Li2MgSiS2Te2 (C2)

Li2MgSiS2Te2 was built from Cu2ZnSiS2Te2 (C2) by replacing Cu by Li, then replacing Zn by Mg.

Structure relaxed by PBEsol in the program GPAW. Relaxed separately: the hybrid HSE06 (VASP) and the machine-learned potential PET-OMat-S.

Computing times, on virtual CPUs of a shared Intel Xeon server
Method | k-points | One run
PBEsol (GPAW) | 5×5×5 | 2 min on 2 CPUs
r2SCAN (GPAW) | 5×5×5 | 3.7 min on 4 CPUs
HSE06 (VASP) | 3×3×3 | not given
PET-OMat-S | n/a | under 1 s on 1 CPU
One run is the wall time to compute the 8-atom cell from scratch, at fixed geometry with those k-points, plus any analysis of its bands, orbitals and charges, which differs between methods. Semilocal runs correct the energies, forces and stresses of HSE06 (VASP) for a coarse k-mesh, and a single run's time leaves them out.

Spin-orbit coupling is left out of the properties listed below, though the crystal holds Te. The formation energy's elemental references include the S8 molecule. The HSE06 k-mesh is coarse, which can put its gap about 0.05 eV off.

Property | Method and value
Band gap (eV) | PBEsol gives 2.17, HSE06 gives 3.10
Formation energy (eV/atom) | PBEsol gives −0.861, HSE06 gives −0.981, PET-OMat-S gives −0.883
Volume per atom (Å³) | PBEsol gives 24.24, HSE06 gives 24.47, PET-OMat-S gives 24.93
Bulk modulus (GPa) | PBEsol gives 37, PET-OMat-S gives 34
Harmonic-mean electron mass (m_e) | HSE06 gives 0.495
Harmonic-mean hole mass (m_e) | PBEsol gives 1.50

In PBEsol the gap is nearly direct; the valence edge is mainly Te p and S p. Local-orbital WC in the program SIESTA disagrees on the harmonic-mean electron mass, giving 0.256 m_e.

At 0 K, PBEsol finds no imaginary vibration at the zone centre.

The crystal is monoclinic (C2). Its primitive cell in POSCAR format:
Li2MgSiS2Te2
1.0
6.3959 -2.9103 0.1355
6.3959 2.9103 0.1355
-2.3886 0 5.1576
Si S Li Mg Te
1 2 2 1 2
Direct
0.9642 0.0358 0.5
0.8725 0.3462 0.3761
0.6538 0.1275 0.6239
0.2618 0.2325 0.3191
0.7675 0.7382 0.6809
0.5208 0.4792 0
0.3518 0.9184 0.85
0.0816 0.6482 0.15